Relaxed structures: RbCrS2O8

In RbCrS2O8, one O atom in 24 (4-fold site) was replaced by H, N or P. All runs used one cell of 36 atoms, in which the atoms and the lattice relaxed.

RbCrS2O8 (P-3), spin-polarized, relaxed in r2SCAN:
{"group": "P-3", "cell": {"a": 4.801, "c": 8.371}, "sites": [["Cr", "1b", 0, 0, 0.5], ["O", "2d", "1/3", "2/3", 0.8731], ["O", "6g", 0.0631, 0.7065, 0.6405], ["Rb", "1a", 0, 0, 0], ["S", "2d", "1/3", "2/3", 0.6998]]}

H substituting for O (4-fold site) in RbCrS2O8 (P-3), 1 in 24, spin-polarized, relaxed in r2SCAN:
{"group": "R3", "cell": {"a": 8.481, "c": 24.252}, "sites": [["Cr", "9b", 0.0017, 0.6641, 0.1676], ["H", "3a", 0, 0, 0.0415], ["O", "3a", 0, 0, 0.3723], ["O", "3a", 0, 0, 0.7043], ["O", "9b", 0.0036, 0.3491, 0.6299], ["O", "9b", 0.073, 0.523, 0.5465], ["O", "9b", 0.0731, 0.521, 0.2185], ["O", "9b", 0.0749, 0.524, 0.8837], ["O", "9b", 0.1893, 0.1169, 0.4526], ["O", "9b", 0.1897, 0.1181, 0.7843], ["O", "9b", 0.1907, 0.1177, 0.1119], ["Rb", "9b", 0.0233, 0.6871, 0.3314], ["S", "3a", 0, 0, 0.0973], ["S", "3a", 0, 0, 0.4322], ["S", "3a", 0, 0, 0.7644], ["S", "9b", 0.0041, 0.3335, 0.9031]]}

H substituting for O (4-fold site) in RbCrS2O8 (P-3), 1 in 24, spin-polarized, relaxed in PBEsol:
{"group": "R3", "cell": {"a": 8.476, "c": 24.315}, "sites": [["Cr", "9b", 0.0018, 0.6643, 0.1676], ["H", "3a", 0, 0, 0.0416], ["O", "3a", 0, 0, 0.3729], ["O", "3a", 0, 0, 0.7047], ["O", "9b", 0.0038, 0.3503, 0.6296], ["O", "9b", 0.0727, 0.5225, 0.2183], ["O", "9b", 0.0729, 0.5238, 0.5458], ["O", "9b", 0.0742, 0.5253, 0.8835], ["O", "9b", 0.1906, 0.1179, 0.4532], ["O", "9b", 0.191, 0.1198, 0.7847], ["O", "9b", 0.192, 0.1195, 0.1123], ["Rb", "9b", 0.026, 0.6902, 0.3308], ["S", "3a", 0, 0, 0.0978], ["S", "3a", 0, 0, 0.433], ["S", "3a", 0, 0, 0.765], ["S", "9b", 0, 0.3374, 0.5693]]}

N substituting for O (4-fold site) in RbCrS2O8 (P-3), 1 in 24, spin-polarized, relaxed in r2SCAN:
{"group": "R3", "cell": {"a": 8.307, "c": 25.446}, "sites": [["Cr", "9b", 0, 0.667, 0.5001], ["N", "3a", 0, 0, 0.2915], ["O", "3a", 0, 0, 0.623], ["O", "3a", 0, 0, 0.9562], ["O", "9b", 0.0002, 0.333, 0.7105], ["O", "9b", 0.0765, 0.883, 0.8796], ["O", "9b", 0.077, 0.8834, 0.5463], ["O", "9b", 0.0787, 0.8853, 0.2108], ["O", "9b", 0.1935, 0.4097, 0.787], ["O", "9b", 0.1937, 0.4102, 0.4538], ["O", "9b", 0.1937, 0.4103, 0.1202], ["Rb", "9b", 0.0018, 0.668, 0.6682], ["S", "3a", 0, 0, 0.2321], ["S", "3a", 0, 0, 0.5659], ["S", "3a", 0, 0, 0.8992], ["S", "9b", 0.0001, 0.3334, 0.4342]]}

N substituting for O (4-fold site) in RbCrS2O8 (P-3), 1 in 24, spin-polarized, relaxed in PBEsol:
{"group": "R3", "cell": {"a": 8.272, "c": 25.68}, "sites": [["Cr", "9b", 0.0032, 0.6677, 0.8327], ["N", "3a", 0, 0, 0.0428], ["O", "3a", 0, 0, 0.3782], ["O", "3a", 0, 0, 0.7115], ["O", "9b", 0.0007, 0.3312, 0.6214], ["O", "9b", 0.077, 0.529, 0.8789], ["O", "9b", 0.0774, 0.5289, 0.5457], ["O", "9b", 0.0777, 0.529, 0.2112], ["O", "9b", 0.1947, 0.1155, 0.1247], ["O", "9b", 0.1955, 0.1179, 0.7878], ["O", "9b", 0.1957, 0.1176, 0.4544], ["Rb", "9b", 0.0012, 0.6728, 0.9997], ["S", "3a", 0, 0, 0.1003], ["S", "3a", 0, 0, 0.435], ["S", "3a", 0, 0, 0.7682], ["S", "9b", 0.0004, 0.3325, 0.5647]]}

P substituting for O (4-fold site) in RbCrS2O8 (P-3), 1 in 24, spin-polarized, relaxed in r2SCAN:
{"group": "R3", "cell": {"a": 8.367, "c": 26.499}, "sites": [["Cr", "9b", 0.0008, 0.6667, 0.8342], ["O", "3a", 0, 0, 0.0494], ["O", "3a", 0, 0, 0.3822], ["O", "9b", 0.0095, 0.3422, 0.2853], ["O", "9b", 0.0727, 0.525, 0.547], ["O", "9b", 0.0754, 0.5258, 0.8782], ["O", "9b", 0.0759, 0.5256, 0.2106], ["O", "9b", 0.192, 0.1189, 0.4558], ["O", "9b", 0.1921, 0.117, 0.123], ["O", "9b", 0.1927, 0.1139, 0.7923], ["P", "3a", 0, 0, 0.6962], ["Rb", "9b", 0.0003, 0.6266, 0.6625], ["S", "3a", 0, 0, 0.1044], ["S", "3a", 0, 0, 0.4373], ["S", "3a", 0, 0, 0.7729], ["S", "9b", 0.0028, 0.3357, 0.2304]]}

P substituting for O (4-fold site) in RbCrS2O8 (P-3), 1 in 24, spin-polarized, relaxed in PBEsol:
{"group": "R3", "cell": {"a": 8.37, "c": 26.304}, "sites": [["Cr", "9b", 0.0002, 0.6673, 0.1658], ["O", "3a", 0, 0, 0.2847], ["O", "3a", 0, 0, 0.9518], ["O", "9b", 0.0002, 0.3253, 0.7139], ["O", "9b", 0.0732, 0.88, 0.8775], ["O", "9b", 0.075, 0.8818, 0.2103], ["O", "9b", 0.078, 0.884, 0.5417], ["O", "9b", 0.1931, 0.4061, 0.1198], ["O", "9b", 0.1932, 0.4089, 0.456], ["O", "9b", 0.1935, 0.4087, 0.7884], ["P", "3a", 0, 0, 0.6387], ["Rb", "9b", 0.0401, 0.7065, 0.0032], ["S", "3a", 0, 0, 0.2289], ["S", "3a", 0, 0, 0.5612], ["S", "3a", 0, 0, 0.8961], ["S", "9b", 0.0004, 0.3314, 0.7695]]}
